Trigonal YScAu2Pb2 from first principles

This crystal was built from YScAu2Ge2 (P3m1) by replacing Ge by Pb.

We optimised the atoms and lattice with plane-wave r2SCAN in VASP, keeping the symmetry. We then ran the hybrid HSE06 (VASP) on the result. For comparison we relaxed it with PBEsol (GPAW) and the machine-learned potential PET-MAD-S 1.6.

Computing times, on virtual CPUs of a shared AMD EPYC server
Method | k-points | One run
r2SCAN (VASP) | 9×9×5 | not given
r2SCAN (GPAW) | 9×9×5 | 2.2 min on 8 CPUs
PBEsol (GPAW) | 9×9×5 | 2.8 min on 2 CPUs
r2SCAN+rVV10 (VASP) | 9×9×5 | not given
MS-PBEl (VASP) | 9×9×5 | not given
HSE06 (VASP) | 8×8×4 | not given
PET-MAD-S 1.6 | n/a | under 1 s on 1 CPU
One run is the wall time to compute the 6-atom cell from scratch, at fixed geometry with those k-points, plus any analysis of its bands, orbitals and charges, which differs between methods. HSE06 (VASP) takes its exact exchange from every second k-point along each axis.

HSE06 tends to make a metal's bands too wide and its moments too large, so a GGA is often nearer to measurement. The density of states is a broadened average over interpolated bands, and can be 20% or more from the value at the Fermi level itself. A review of the runs doubts the density of states, as the average over energy may be far from the value at the Fermi level itself, and can even change the other way.

The crystal is trigonal (P3m1). Its primitive cell in fractional coordinates:
a, b, c = 4.686, 4.686, 7.533 Å; α, β, γ = 90°, 90°, 120°
Sc 0 0 0.4724
Pb 0.3333 0.6667 0.6989
Pb 0.6667 0.3333 0.2116
Y 0 0 0.9763
Au 0.3333 0.6667 0.3222
Au 0.6667 0.3333 0.8154

Method | Formation energy (eV/atom) | Volume per atom (Å³) | Bulk modulus (GPa) | Density of states at E_F (states/eV per atom)
r2SCAN | −0.658 | 23.88 | n/a | 0.24
HSE06 | n/a | n/a | n/a | 0.16
PBEsol | −0.619 | 23.08 | n/a | 0.23
PET-MAD-S 1.6 | −0.638 | 23.80 | 73 | n/a

It has no band gap in r2SCAN. It has none in HSE06 either.

At 0 K, PET-MAD-S 1.6 finds no imaginary vibration in a supercell of 48 atoms.